Relaxed structures: Ga2AlPAs2

Films of Ga2AlPAs2 with (010) faces were cut to different thicknesses. Each has the bulk's composition, and bare surfaces. Indices refer to the conventional cell of the ordered crystal (Cm). The in-plane lattice was held at the bulk's, and all atoms relaxed.

The (010) surface of Ga2AlPAs2 (Cm), 4.0 Å film, relaxed in r2SCAN (VASP):
12
Lattice="11.8728 0 0 -0.0019 5.5972 0 0 0 14.979" pbc="T T F"
As 3.936 3.982 6.217
As 7.934 3.984 6.226
P -0.001 3.981 6.42
Ga 1.954 3.023 7.237
Ga 5.933 2.989 7.168
Al 9.92 3.031 7.248
Al 3.984 0.232 7.731
Ga 7.891 0.224 7.742
Ga 11.87 0.191 7.811
P 5.937 1.182 8.559
As 1.998 1.185 8.753
As 9.873 1.183 8.762

The (010) surface of Ga2AlPAs2 (Cm), 4.0 Å film, relaxed in PBEsol (VASP):
12
Lattice="11.8658 0 0 -0.0019 5.5916 0 0 0 14.979" pbc="T T F"
As 3.931 3.965 6.195
As 7.928 3.978 6.208
P 0.002 3.977 6.408
Ga 5.93 2.989 7.174
Ga 1.952 3.024 7.25
Al 9.914 3.036 7.271
Al 3.982 0.24 7.708
Ga 7.886 0.228 7.729
Ga 11.864 0.194 7.805
P 5.936 1.181 8.571
As 1.997 1.182 8.771
As 9.865 1.169 8.784

The (010) surface of Ga2AlPAs2 (Cm), 5.9 Å film, relaxed in r2SCAN (VASP):
18
Lattice="11.8728 0 0 -0.0019 5.5972 0 0 0 16.958" pbc="T T F"
As 7.902 4.217 6.247
P -0.002 4.201 6.347
As 3.967 4.21 6.258
Ga 5.939 2.947 6.875
Ga 1.938 3.038 6.858
Al 9.93 3.033 6.85
As 1.977 1.199 8.479
P 5.939 1.201 8.479
As 9.891 1.21 8.479
Ga 11.866 5.314 8.479
Al 4.007 5.38 8.479
Ga 7.865 5.374 8.479
Ga 5.939 2.947 10.083
Ga 1.938 3.038 10.1
Al 9.93 3.033 10.108
P -0.002 4.201 10.611
As 3.967 4.21 10.7
As 7.902 4.217 10.711

The (010) surface of Ga2AlPAs2 (Cm), 5.9 Å film, relaxed in PBEsol (VASP):
18
Lattice="11.8658 0 0 -0.0019 5.5916 0 0 0 16.958" pbc="T T F"
As 3.965 4.211 6.245
As 7.892 4.227 6.24
P 0.004 4.21 6.335
Ga 5.935 2.949 6.894
Ga 1.936 3.038 6.873
Al 9.926 3.04 6.871
As 1.973 1.187 8.479
P 5.938 1.193 8.479
As 9.887 1.187 8.479
Ga 11.861 5.282 8.479
Al 4.008 5.354 8.479
Ga 7.856 5.352 8.479
Ga 5.935 2.949 10.064
Ga 1.936 3.038 10.085
Al 9.926 3.04 10.087
P 0.004 4.21 10.623
As 3.965 4.211 10.713
As 7.892 4.227 10.718

The (010) surface of Ga2AlPAs2 (Cm), 7.9 Å film, relaxed in r2SCAN (VASP):
24
Lattice="11.8728 0 0 -0.0019 5.5972 0 0 0 18.937" pbc="T T F"
As 3.965 4.199 6.224
As 7.903 4.223 6.232
P -0.002 4.216 6.353
Ga 1.936 3.087 6.948
Ga 5.94 3.01 6.975
Al 9.93 3.096 6.951
Al 4.004 5.471 8.334
Ga 11.867 5.402 8.395
Ga 7.87 5.48 8.359
As 1.978 1.259 8.52
P 5.934 1.259 8.521
As 9.898 1.275 8.533
As 3.961 4.074 10.404
As 7.913 4.057 10.417
P 11.87 4.058 10.416
Ga 5.932 2.604 10.542
Ga 1.934 2.682 10.578
Al 9.941 2.673 10.603
Ga 0.005 0.211 11.962
Al 3.994 0.298 11.986
Ga 7.873 0.289 11.989
P 5.936 1.418 12.584
As 1.968 1.424 12.705
As 9.902 1.4 12.713

The (010) surface of Ga2AlPAs2 (Cm), 7.9 Å film, relaxed in PBEsol (VASP):
24
Lattice="11.8658 0 0 -0.0019 5.5916 0 0 0 18.937" pbc="T T F"
As 3.96 4.193 6.208
As 7.893 4.228 6.219
P 0.006 4.224 6.343
Ga 5.935 3.017 6.997
Ga 1.933 3.09 6.973
Al 9.925 3.112 6.985
Al 4.003 5.454 8.329
Ga 7.86 5.471 8.349
Ga -0.002 5.383 8.397
As 1.975 1.252 8.537
P 5.932 1.254 8.527
As 9.894 1.259 8.541
P -0.002 4.05 10.41
As 7.907 4.048 10.4
As 3.96 4.054 10.396
Ga 5.932 2.587 10.54
Ga 1.928 2.675 10.588
Al 9.937 2.658 10.608
Ga 0.003 0.221 11.94
Al 3.993 0.316 11.953
Ga 7.867 0.294 11.964
P 5.939 1.428 12.594
As 1.961 1.432 12.718
As 9.894 1.397 12.729
